Relaxed structures: Ta5VC6

A uniaxial stress strained Ta5VC6 along [11-20]. Positive strain is tensile. Indices refer to the conventional cell of the ordered crystal (P-3m1). On the cubic axes of the simpler crystal in which V and Ta aren't told apart, [11-20] is of the type <110>. The atoms and the rest of the lattice relaxed, so that the only stress is the imposed one.

Ta5VC6 (P-3m1), -1.5% uniaxial strain along [11-20], relaxed in PBE (GPAW):
{"group": "C2/m", "cell": {"a": 5.456, "b": 3.094, "c": 15.365, "beta": 90.21}, "sites": [["C", "4i", 0.0006, 0, 0.2445], ["C", "4i", 0.1659, 0.5, 0.9239], ["C", "4i", 0.1669, 0.5, 0.4151], ["Ta", "2c", 0, 0, 0.5], ["Ta", "4i", 0.1665, 0.5, 0.6696], ["Ta", "4i", 0.1671, 0.5, 0.1588], ["V", "2a", 0, 0, 0]]}

Ta5VC6 (P-3m1), +1.5% uniaxial strain along [11-20], relaxed in PBE (GPAW):
{"group": "C2/m", "cell": {"a": 5.425, "b": 3.188, "c": 15.222, "beta": 90.18}, "sites": [["C", "4i", 0.0005, 0, 0.2445], ["C", "4i", 0.1664, 0.5, 0.5849], ["C", "4i", 0.1674, 0.5, 0.0764], ["Ta", "2c", 0, 0, 0.5], ["Ta", "4i", 0.1663, 0.5, 0.8415], ["Ta", "4i", 0.1668, 0.5, 0.3306], ["V", "2a", 0, 0, 0]]}

Ta5VC6 (P-3m1), +3% uniaxial strain along [11-20], relaxed in PBE (GPAW):
{"group": "C2/m", "cell": {"a": 5.41, "b": 3.235, "c": 15.159, "beta": 90.35}, "sites": [["C", "4i", 0.001, 0, 0.2445], ["C", "4i", 0.1662, 0.5, 0.585], ["C", "4i", 0.1681, 0.5, 0.0766], ["Ta", "2c", 0, 0, 0.5], ["Ta", "4i", 0.1661, 0.5, 0.8416], ["Ta", "4i", 0.1673, 0.5, 0.3307], ["V", "2a", 0, 0, 0]]}

Ta5VC6 (P-3m1), +3% uniaxial strain along [11-20], other dimensions held, relaxed in PBE (GPAW):
{"group": "C2/m", "cell": {"a": 5.441, "b": 3.235, "c": 15.291, "beta": 90.0}, "sites": [["C", "4i", 0.0012, 0, 0.2447], ["C", "4i", 0.1661, 0.5, 0.5849], ["C", "4i", 0.1684, 0.5, 0.0769], ["Ta", "2c", 0, 0, 0.5], ["Ta", "4i", 0.1658, 0.5, 0.8414], ["Ta", "4i", 0.1674, 0.5, 0.3307], ["V", "2a", 0, 0, 0]]}
